Computed properties of HgMn2GeO6 (R3)

HgMn2GeO6 was modelled from MgMn2SnO6 (R3) by replacing Sn by Ge, then replacing Mg by Hg.

VASP relaxed the cell in r2SCAN, with PBE PAW potentials (O, Mn_pv, Ge_d, Hg), a 520 eV cutoff, Gaussian smearing of 0.1 eV. That geometry also served for the hybrid HSE06 (VASP). A copy was also relaxed with PBEsol (VASP).

Computing times, on virtual CPUs of a shared Intel Xeon server
Method | k-points | One run
r2SCAN (VASP) | 8×8×8 | not given
r2SCAN (GPAW) | 8×8×8 | 19 min on 8 CPUs
PBEsol (VASP) | 8×8×8 | not given
OFR2 (VASP) | 8×8×8 | not given
HSE06 (VASP) | 3×3×3 | not given
M06-SX (VASP) | 3×3×3 | not given
One run is the wall time to compute the 10-atom cell from scratch, at fixed geometry with those k-points, plus any analysis of its bands, orbitals and charges, which differs between methods. Semilocal runs correct the energies, forces and stresses of HSE06 (VASP) and M06-SX (VASP) for a coarse k-mesh, and a single run's time leaves them out.

Spin-orbit coupling is left out of the properties listed below, though the crystal holds Hg. The formation energy's elemental references include antiferromagnetic fcc Mn. The HSE06 k-mesh is coarse, which can put its gap about 0.1 eV off. Bulk HgMn2GeO6 was computed with one antiparallel order, which can lower its symmetry. At its relaxed geometry under PBEsol, the parallel order ends about 45 meV per magnetic atom higher, and no other order was tried.

Method | Band gap (eV) | Formation energy (eV/atom) | Spin moment per atom (μB) | Volume per atom (Å³)
r2SCAN | 0.94 | −1.635 | 0.20 | 11.04
HSE06 | 2.32 | n/a | 0.20 | n/a
PBEsol | 0.29 | −1.406 | 0.20 | 10.84

In r2SCAN the valence edge is mainly Mn d and O p. The hybrid M06-SX in the program VASP disagrees on the band gap, giving 2.91 eV. PBEsol+DMFT in the program w2dynamics has no result, as it moved more charge than its fixed density allows.

At 0 K, the machine-learned potential PET-OMat-S finds no imaginary vibration in a supercell of 80 atoms.

data_HgMn2GeO6
_symmetry_space_group_name_H-M 'R3'
_symmetry_Int_Tables_number 146
_cell_length_a 5.095
_cell_length_b 5.095
_cell_length_c 14.727
_cell_angle_alpha 90
_cell_angle_beta 90
_cell_angle_gamma 120
loop_
_atom_site_label
_atom_site_fract_x
_atom_site_fract_y
_atom_site_fract_z
O1 0.0228 0.3255 0.1227
O2 0.2627 0.3443 0.2668
Hg1 0 0 0.9827
Mn1 0 0 0.1978
Mn2 0 0 0.7231
Ge1 0 0 0.5168